Relaxed structures: Cd4ZnS4Se

Films of Cd4ZnS4Se with (11-20) faces were cut to different thicknesses. Each has the bulk's composition, and bare surfaces. Indices refer to the conventional cell of the ordered crystal (R3m). The in-plane lattice was held at the bulk's, and all atoms relaxed.

Cd4ZnS4Se (R3m), relaxed in r2SCAN+D4:
{"group": "R3m", "cell": {"a": 4.106, "c": 50.452}, "sites": [["Cd", "3a", 0, 0, 0.0008], ["Cd", "3a", 0, 0, 0.1989], ["Cd", "3a", 0, 0, 0.4016], ["Cd", "3a", 0, 0, 0.5999], ["S", "3a", 0, 0, 0.3515], ["S", "3a", 0, 0, 0.5498], ["S", "3a", 0, 0, 0.7522], ["S", "3a", 0, 0, 0.9506], ["Se", "3a", 0, 0, 0.1465], ["Zn", "3a", 0, 0, 0.7982]]}

The (11-20) surface of Cd4ZnS4Se (R3m), 4.1 Å film, relaxed in HSE06:
20
Lattice="17.0683 -0.0017 0 -1.0007 7.0904 0 0 0 15.0444" pbc="T T F"
S 11.194 0.162 6.319
S 4.255 1.683 6.335
S 14.231 3.035 6.323
S 0.206 5.899 6.325
Se 7.014 4.395 6.37
Cd 16.46 3.713 7.148
Cd 2.434 6.589 7.141
Cd 13.416 0.852 7.151
Zn 6.293 2.238 7.174
Cd 9.352 5.105 7.213
Cd 9.852 1.559 7.831
Cd 16.96 0.167 7.896
Cd 2.935 3.044 7.903
Cd 12.916 4.398 7.893
Zn 5.793 5.783 7.87
Se 7.514 0.85 8.674
S 0.707 2.354 8.719
S 10.693 3.707 8.725
S 3.755 5.228 8.709
S 13.731 6.58 8.721

The (11-20) surface of Cd4ZnS4Se (R3m), 4.1 Å film, relaxed in PBEsol:
20
Lattice="16.8921 0 0 -0.9896 7.0123 0 0 0 15.0444" pbc="T T F"
S 11.079 0.163 6.302
S 4.216 1.662 6.318
S 14.087 3.004 6.308
S 0.21 5.828 6.309
Se 6.937 4.348 6.365
Cd 13.276 0.847 7.172
Zn 6.223 2.215 7.187
Cd 16.291 3.67 7.173
Cd 9.254 5.055 7.233
Cd 2.411 6.516 7.165
Cd 9.748 1.548 7.811
Cd 16.785 0.164 7.871
Cd 2.905 3.01 7.88
Cd 12.781 4.353 7.872
Zn 5.728 5.721 7.858
Se 7.432 0.842 8.679
S 0.705 2.322 8.736
S 10.584 3.669 8.742
S 3.721 5.168 8.727
S 13.592 6.51 8.737

The (11-20) surface of Cd4ZnS4Se (R3m), 4.1 Å film, relaxed in r2SCAN:
20
Lattice="17.0446 0.0016 0 -0.9979 7.0708 0 0 0 15.0444" pbc="T T F"
S 11.184 0.154 6.305
S 4.257 1.683 6.319
S 14.218 3.027 6.309
S 0.217 5.878 6.311
Se 6.996 4.383 6.387
Cd 13.395 0.855 7.168
Zn 6.273 2.235 7.177
Cd 16.438 3.706 7.167
Cd 9.333 5.094 7.237
Cd 2.434 6.58 7.157
Cd 9.832 1.558 7.807
Cd 16.937 0.17 7.878
Cd 2.933 3.045 7.887
Cd 12.896 4.39 7.876
Zn 5.774 5.77 7.867
Se 7.495 0.848 8.658
S 0.716 2.343 8.733
S 10.685 3.689 8.739
S 3.758 5.219 8.726
S 13.719 6.562 8.735

The (11-20) surface of Cd4ZnS4Se (R3m), 4.1 Å film, relaxed in r2SCAN+D4:
20
Lattice="16.9835 0.0025 0 -0.994 7.0429 0 0 0 15.0444" pbc="T T F"
S 11.143 0.154 6.294
S 4.24 1.677 6.308
S 14.166 3.017 6.297
S 0.214 5.857 6.3
Se 6.968 4.374 6.377
Cd 13.35 0.849 7.167
Zn 6.251 2.229 7.173
Cd 16.381 3.689 7.165
Cd 9.302 5.071 7.238
Cd 2.427 6.549 7.156
Cd 9.799 1.55 7.806
Cd 16.878 0.167 7.88
Cd 2.924 3.028 7.888
Cd 12.853 4.37 7.878
Zn 5.754 5.751 7.871
Se 7.465 0.853 8.668
S 0.711 2.335 8.745
S 3.743 5.198 8.737
S 13.669 6.539 8.747
S 10.646 3.675 8.75

The (11-20) surface of Cd4ZnS4Se (R3m), 6.1 Å film, relaxed in HSE06:
30
Lattice="17.0683 -0.0017 0 -1.0007 7.0904 0 0 0 17.0889" pbc="T T F"
S 14.112 3.159 6.348
S 0.087 6.025 6.347
S 11.063 0.304 6.354
S 4.153 1.791 6.364
Se 6.878 4.537 6.406
Cd 13.418 0.844 6.809
Cd 16.463 3.708 6.805
Cd 9.354 5.088 6.837
Cd 2.441 6.568 6.803
Zn 6.286 2.277 6.936
Se 7.498 0.9 8.544
Cd 10.159 1.267 8.544
S 0.662 2.394 8.544
Cd 3.2 2.736 8.544
S 10.66 3.775 8.544
Cd 13.208 4.109 8.544
S 3.689 5.245 8.544
Zn 6.042 5.486 8.544
S 13.696 6.626 8.544
Cd -0.824 6.965 8.544
Zn 6.286 2.277 10.153
Cd 13.418 0.844 10.279
Cd 16.463 3.708 10.284
Cd 9.354 5.088 10.252
Cd 2.441 6.568 10.286
S 11.063 0.304 10.735
S 4.153 1.791 10.725
S 14.112 3.159 10.741
Se 6.878 4.537 10.683
S 0.087 6.025 10.742

The (11-20) surface of Cd4ZnS4Se (R3m), 6.1 Å film, relaxed in PBEsol:
30
Lattice="16.8921 0 0 -0.9896 7.0123 0 0 0 17.0889" pbc="T T F"
S 10.937 0.314 6.347
S 13.96 3.134 6.343
S 0.077 5.967 6.341
S 4.113 1.781 6.36
Se 6.794 4.491 6.415
Cd 13.267 0.845 6.862
Cd 16.287 3.675 6.86
Cd 9.246 5.045 6.89
Cd 2.404 6.509 6.854
Zn 6.214 2.257 6.987
Se 7.43 0.872 8.544
Cd 10.069 1.235 8.544
S 0.678 2.35 8.544
Cd 3.195 2.687 8.544
S 10.567 3.721 8.544
Cd 13.093 4.043 8.544
S 3.666 5.177 8.544
Zn 5.992 5.411 8.544
S 13.57 6.54 8.544
Cd -0.795 6.865 8.544
Zn 6.214 2.257 10.101
Cd 13.267 0.845 10.227
Cd 16.287 3.675 10.229
Cd 9.246 5.045 10.199
Cd 2.404 6.509 10.235
S 10.937 0.314 10.742
S 4.113 1.781 10.729
S 13.96 3.134 10.746
Se 6.794 4.491 10.674
S 0.077 5.967 10.748

The (11-20) surface of Cd4ZnS4Se (R3m), 6.1 Å film, relaxed in r2SCAN:
30
Lattice="17.0446 0.0016 0 -0.9979 7.0708 0 0 0 17.0889" pbc="T T F"
S 11.039 0.308 6.344
S 14.091 3.156 6.337
S 0.087 6.015 6.335
S 4.16 1.793 6.355
Se 6.858 4.523 6.418
Cd 13.39 0.847 6.829
Cd 16.437 3.706 6.824
Cd 2.437 6.558 6.821
Cd 9.331 5.077 6.86
Zn 6.269 2.279 6.965
Se 7.482 0.894 8.544
Cd 10.145 1.252 8.544
S 0.677 2.382 8.544
Cd 3.214 2.719 8.544
S 10.657 3.756 8.544
Cd 13.204 4.087 8.544
S 3.698 5.227 8.544
Zn 6.035 5.47 8.544
S 13.688 6.604 8.544
Cd -0.808 6.935 8.544
Zn 6.269 2.279 10.124
Cd 9.331 5.077 10.228
Cd 13.39 0.847 10.26
Cd 16.437 3.706 10.265
Cd 2.437 6.558 10.268
S 11.039 0.308 10.745
S 4.16 1.793 10.734
Se 6.858 4.523 10.671
S 14.091 3.156 10.752
S 0.087 6.015 10.754

The (11-20) surface of Cd4ZnS4Se (R3m), 6.1 Å film, relaxed in r2SCAN+D4:
30
Lattice="16.9835 0.0025 0 -0.994 7.0429 0 0 0 17.0889" pbc="T T F"
S 10.995 0.312 6.339
S 14.037 3.148 6.332
S 0.082 5.996 6.33
S 4.14 1.79 6.35
Se 6.83 4.514 6.415
Cd 13.343 0.841 6.829
Cd 16.382 3.688 6.822
Cd 2.43 6.528 6.82
Cd 9.302 5.054 6.86
Zn 6.247 2.272 6.963
Se 7.455 0.893 8.544
Cd 10.112 1.242 8.544
S 0.675 2.372 8.544
Cd 3.206 2.702 8.544
S 10.622 3.741 8.544
Cd 13.164 4.066 8.544
S 3.684 5.206 8.544
Zn 6.017 5.451 8.544
S 13.64 6.578 8.544
Cd -0.801 6.902 8.544
Zn 6.247 2.272 10.126
Cd 9.302 5.054 10.229
Cd 13.343 0.841 10.26
Cd 16.382 3.688 10.267
Cd 2.43 6.528 10.269
S 10.995 0.312 10.75
S 4.14 1.79 10.739
Se 6.83 4.514 10.674
S 14.037 3.148 10.757
S 0.082 5.996 10.759

The (11-20) surface of Cd4ZnS4Se (R3m), 8.2 Å film, relaxed in HSE06:
40
Lattice="17.0683 -0.0017 0 -1.0007 7.0904 0 0 0 19.1333" pbc="T T F"
S 11.071 0.293 6.291
S 4.171 1.776 6.311
S 14.114 3.152 6.29
S 0.103 6.012 6.29
Se 6.874 4.537 6.397
Cd 13.384 0.878 6.909
Cd 16.426 3.741 6.902
Cd 2.418 6.597 6.905
Zn 6.258 2.302 7.026
Cd 9.312 5.137 6.974
Cd 10.09 1.339 8.35
Cd 3.139 2.796 8.362
Cd 13.141 4.175 8.367
Zn 5.987 5.557 8.432
Cd -0.886 7.029 8.363
Se 7.465 0.936 8.61
S 0.628 2.427 8.6
S 10.625 3.812 8.626
S 3.659 5.274 8.615
S 13.665 6.661 8.603
S 11.126 0.267 10.507
S 4.159 1.729 10.518
S 14.165 3.116 10.531
Se 6.965 4.482 10.523
S 0.128 5.972 10.533
Zn 6.487 2.012 10.701
Cd 13.642 0.63 10.766
Cd -0.386 3.484 10.77
Cd 9.59 4.884 10.783
Cd 2.639 6.341 10.771
Zn 5.757 5.847 12.108
Cd 16.926 0.195 12.231
Cd 9.812 1.592 12.159
Cd 2.918 3.052 12.228
Cd 12.883 4.424 12.224
Se 7.374 0.991 12.736
S 0.603 2.467 12.843
S 10.571 3.839 12.843
S 3.671 5.321 12.822
S 13.614 6.697 12.843

The (11-20) surface of Cd4ZnS4Se (R3m), 8.2 Å film, relaxed in PBEsol:
40
Lattice="16.8921 0 0 -0.9896 7.0123 0 0 0 19.1333" pbc="T T F"
S 10.952 0.297 6.295
S 4.132 1.76 6.315
S 13.965 3.122 6.294
S 0.099 5.949 6.293
Se 6.793 4.492 6.42
Cd 13.23 0.883 6.981
Cd 16.243 3.713 6.973
Cd 9.202 5.1 7.049
Cd 2.379 6.538 6.974
Zn 6.18 2.286 7.081
Cd 9.99 1.317 8.352
Cd 3.12 2.756 8.364
Cd 13.015 4.12 8.369
Zn 5.933 5.491 8.448
Cd -0.865 6.94 8.365
Se 7.389 0.919 8.627
S 0.634 2.391 8.623
S 3.633 5.21 8.638
S 13.535 6.581 8.627
S 10.525 3.764 8.652
S 11.02 0.258 10.481
S 4.128 1.704 10.495
S 14.03 3.075 10.506
Se 6.895 4.425 10.506
S 0.139 5.897 10.51
Zn 6.428 1.985 10.685
Cd 13.51 0.614 10.764
Cd -0.37 3.434 10.768
Cd 9.495 4.824 10.781
Cd 2.626 6.262 10.77
Cd 9.696 1.594 12.084
Zn 5.686 5.792 12.052
Cd 16.738 0.207 12.16
Cd 2.873 3.032 12.159
Cd 12.736 4.389 12.152
Se 7.287 0.986 12.713
S 0.594 2.442 12.84
S 10.457 3.803 12.838
S 3.637 5.266 12.819
S 13.471 6.628 12.839

The (11-20) surface of Cd4ZnS4Se (R3m), 8.2 Å film, relaxed in r2SCAN:
40
Lattice="17.0446 0.0016 0 -0.9979 7.0708 0 0 0 19.1333" pbc="T T F"
S 11.052 0.293 6.277
S 4.179 1.774 6.299
S 14.093 3.147 6.278
S 0.109 5.998 6.277
Se 6.854 4.524 6.422
Cd 13.352 0.885 6.941
Cd 16.394 3.742 6.932
Cd 2.413 6.588 6.935
Cd 9.287 5.135 7.015
Zn 6.237 2.303 7.052
Cd 10.071 1.332 8.339
Cd 3.145 2.786 8.352
Cd 13.128 4.159 8.362
Zn 5.98 5.541 8.447
Cd -0.874 7.004 8.356
Se 7.448 0.931 8.61
S 0.638 2.417 8.61
S 10.616 3.797 8.645
S 3.667 5.259 8.629
S 13.656 6.641 8.613
S 11.115 0.262 10.489
S 4.166 1.724 10.504
S 14.155 3.106 10.52
Se 6.949 4.467 10.524
S 0.139 5.953 10.524
Zn 6.479 2.006 10.686
Cd 13.627 0.624 10.772
Cd -0.375 3.468 10.778
Cd 9.572 4.867 10.795
Cd 2.647 6.321 10.782
Cd 9.786 1.6 12.118
Zn 5.738 5.839 12.081
Cd 16.893 0.207 12.202
Cd 2.912 3.053 12.199
Cd 12.853 4.421 12.193
Se 7.353 0.989 12.712
S 3.68 5.31 12.834
S 0.608 2.462 12.856
S 10.553 3.829 12.856
S 13.594 6.683 12.855

The (11-20) surface of Cd4ZnS4Se (R3m), 8.2 Å film, relaxed in r2SCAN+D4:
40
Lattice="16.9835 0.0025 0 -0.994 7.0429 0 0 0 19.1333" pbc="T T F"
S 11.011 0.294 6.273
S 4.161 1.768 6.295
S 14.039 3.138 6.275
S 0.107 5.977 6.274
Se 6.827 4.513 6.421
Cd 13.306 0.88 6.948
Cd 16.336 3.727 6.938
Cd 2.406 6.559 6.942
Cd 9.256 5.114 7.025
Zn 6.214 2.296 7.055
Cd 10.035 1.325 8.335
Cd 3.135 2.772 8.35
Cd 13.083 4.142 8.361
Zn 5.961 5.521 8.449
Cd -0.868 6.974 8.354
Se 7.421 0.93 8.614
S 0.635 2.408 8.616
S 3.654 5.238 8.638
S 13.609 6.615 8.62
S 10.579 3.782 8.654
S 11.076 0.261 10.479
S 4.151 1.716 10.496
S 14.106 3.094 10.513
Se 6.924 4.452 10.519
S 0.138 5.929 10.517
Zn 6.458 2 10.684
Cd 13.58 0.62 10.773
Cd -0.371 3.452 10.779
Cd 9.538 4.847 10.798
Cd 2.638 6.294 10.784
Cd 9.753 1.592 12.109
Zn 5.717 5.818 12.078
Cd 16.833 0.205 12.195
Cd 2.903 3.037 12.191
Cd 12.809 4.402 12.185
Se 7.324 0.992 12.712
S 3.664 5.29 12.838
S 0.604 2.455 12.86
S 10.514 3.815 12.86
S 13.542 6.66 12.859
